Computed properties of CoAg3C6As6 (P-31m)

This crystal was built from CoAg3C6N6 (P-31m) by replacing N by As.

How was it computed?
The geometry is from r2SCAN (our DFT code, 500 eV cutoff) under symmetry constraints. Single-point runs followed with the hybrid HSE06 (our DFT code). Values from PBEsol (VASP) follow a separate relaxation.

Computing times, on virtual CPUs of a shared AMD EPYC server
Method | k-points | One run
r2SCAN (our DFT code) | 4×4×3 | 50 s on 1 CPU
PBEsol (VASP) | 4×4×3 | not given
MGGAC (VASP) | 4×4×3 | not given
rSCAN (GPAW) | 4×4×3 | not given
HSE06 (our DFT code) | 2×2×2 | 74 s on 1 CPU
DD-RSH-CAM (our DFT code) | 2×2×2 | 90 s on 1 CPU
One run is the wall time to compute the 16-atom cell from scratch, at fixed geometry with those k-points, plus any analysis of its bands, orbitals and charges, which differs between methods. One run of DD-RSH-CAM (our DFT code) leaves out the run for its permittivity.

An atom moved by 0.9 Å as the cell relaxed, so its bonds may not be those that it was built with. A machine-learned potential finds that this structure, once disturbed, distorts and gains at least 177 meV per atom. The properties listed below are for a state with no moment on Co. The formation energy's elemental references include diamond-cubic C.

What does the calculation predict?
Band gap (eV): r2SCAN gives 1.31, HSE06 gives 1.87, PBEsol gives 0.63
Formation energy (eV/atom): r2SCAN gives 1.303, PBEsol gives 1.427
Volume per atom (Å³): r2SCAN gives 23.88, PBEsol gives 21.43
Harmonic-mean electron mass (m_e): r2SCAN gives 2.692, PBEsol gives 0.856

In r2SCAN the gap is indirect; the valence edge is mainly C p and As p.

What is known of its stability?
At 0 K, r2SCAN finds it unstable, with imaginary vibration at the zone centre (down to 53i cm⁻¹). In r2SCAN it is unstable against its elements.

Where are the atoms?
The crystal is trigonal (P-31m). Its primitive cell in POSCAR format:
CoAg3C6As6
1.0
7.3587 0 0
-3.6794 6.3728 0
0 0 8.1489
C As Co Ag
6 6 1 3
Direct
0.2051 0 0.3675
0.7949 0 0.6325
0 0.2051 0.3675
0 0.7949 0.6325
0.7949 0.7949 0.3675
0.2051 0.2051 0.6325
0.422 0 0.2964
0.578 0 0.7036
0 0.422 0.2964
0 0.578 0.7036
0.578 0.578 0.2964
0.422 0.422 0.7036
0 0 0.5
0.5 0 0
0 0.5 0
0.5 0.5 0